Relaxed structures: MgZn2O3

The amount of N in MgZn2O3 was varied, by putting it in place of one O atom (next to 2 Mg and 2 Zn) in cells of 36 and 12 atoms. In each cell the atoms and the lattice relaxed.

N substituting for O (next to 2 Mg and 2 Zn) in MgZn2O3 (Cmc21), 5.56% N, spin-polarized, relaxed in PBEsol (VASP):
36
Lattice="-4.8933 2.8444 -5.1832 4.8933 2.8444 -5.1832 0 -5.6213 -5.1466" pbc="T T T"
Mg 0 1.912 -12.974
Zn -1.635 -0.911 -12.916
Zn 1.635 -0.911 -12.916
O 0 1.94 -10.987
O -1.617 -0.907 -10.937
O 1.617 -0.907 -10.937
Zn -1.63 0.987 -10.38
Zn 1.63 0.987 -10.38
Mg 0 3.818 -10.367
Zn -3.291 -1.827 -10.344
Mg 0 -1.825 -10.329
Zn 3.291 -1.827 -10.344
O 0 -1.844 -8.354
O -1.628 0.979 -8.386
O 1.628 0.979 -8.386
O 0 3.776 -8.387
O -3.244 -1.877 -8.345
O 3.244 -1.877 -8.345
Mg 0 -3.711 -7.753
Zn -1.636 -0.897 -7.772
Zn 1.636 -0.897 -7.772
Zn -3.26 1.906 -7.774
Mg 0 1.901 -7.769
Zn 3.26 1.906 -7.774
O -1.646 -0.886 -5.787
O 1.646 -0.886 -5.787
O -3.255 1.894 -5.791
O 0 1.919 -5.787
O 3.255 1.894 -5.791
N 0 -3.756 -5.665
Mg 0 -1.768 -5.191
Zn -1.633 0.985 -5.181
Zn 1.633 0.985 -5.181
O 0 -1.885 -3.205
O -1.614 0.947 -3.191
O 1.614 0.947 -3.191

N substituting for O (next to 2 Mg and 2 Zn) in MgZn2O3 (Cmc21), 16.7% N, spin-polarized, relaxed in PBEsol (VASP):
12
Lattice="0 0.0156 -5.1655 -4.9569 -2.8034 0.0084 -4.9569 2.8034 -0.0084" pbc="T T T"
Mg -4.957 1.013 -5.164
O -8.244 0.932 -3.198
O -1.67 0.932 -3.198
O -4.957 0.952 -3.181
Mg -4.957 -0.952 -2.648
Zn -6.615 1.86 -2.589
Zn -3.299 1.86 -2.589
N -4.957 -0.984 -0.554
O -6.615 1.864 -0.604
O -3.299 1.864 -0.604
Zn -6.591 -1.831 -0.03
Zn -3.323 -1.831 -0.03
